Relaxed structures: ZrTiO4

Biaxial strain was applied to ZrTiO4 in the (001) plane. Positive strain is tensile. Indices refer to the conventional cell of the ordered crystal (Cmmm). On the tetragonal axes of the simpler crystal in which Ti and Zr aren't told apart, (001) is of the type {001}. The atoms and the rest of the lattice relaxed, so that the only stress is the imposed one.

ZrTiO4 (Cmmm), -2% biaxial strain in the (001) plane, relaxed in PBE (VASP):
{"group": "Cmmm", "cell": {"a": 6.574, "b": 6.644, "c": 3.178}, "sites": [["O", "4h", 0.2051, 0.5, 0.5], ["O", "4i", 0, 0.1859, 0], ["Ti", "2d", 0, 0, 0.5], ["Zr", "2b", 0, 0.5, 0]]}

ZrTiO4 (Cmmm), -1% biaxial strain in the (001) plane, relaxed in PBE (VASP):
{"group": "Cmmm", "cell": {"a": 6.641, "b": 6.711, "c": 3.154}, "sites": [["O", "4h", 0.2053, 0.5, 0.5], ["O", "4i", 0, 0.186, 0], ["Ti", "2d", 0, 0, 0.5], ["Zr", "2b", 0, 0.5, 0]]}

ZrTiO4 (Cmmm), +1% biaxial strain in the (001) plane, relaxed in PBE (VASP):
{"group": "Cmmm", "cell": {"a": 6.775, "b": 6.847, "c": 3.113}, "sites": [["O", "4h", 0.205, 0.5, 0.5], ["O", "4i", 0, 0.1856, 0], ["Ti", "2d", 0, 0, 0.5], ["Zr", "2b", 0, 0.5, 0]]}

ZrTiO4 (Cmmm), +2% biaxial strain in the (001) plane, relaxed in PBE (VASP):
{"group": "Cmmm", "cell": {"a": 6.842, "b": 6.915, "c": 3.095}, "sites": [["O", "4h", 0.2045, 0.5, 0.5], ["O", "4i", 0, 0.1851, 0], ["Ti", "2d", 0, 0, 0.5], ["Zr", "2b", 0, 0.5, 0]]}

ZrTiO4 (Cmmm), +2% biaxial strain in the (001) plane, other dimensions held, relaxed in PBE (VASP):
{"group": "Cmmm", "cell": {"a": 6.842, "b": 6.915, "c": 3.133}, "sites": [["O", "4h", 0.2038, 0.5, 0.5], ["O", "4i", 0, 0.1847, 0], ["Ti", "2d", 0, 0, 0.5], ["Zr", "2b", 0, 0.5, 0]]}
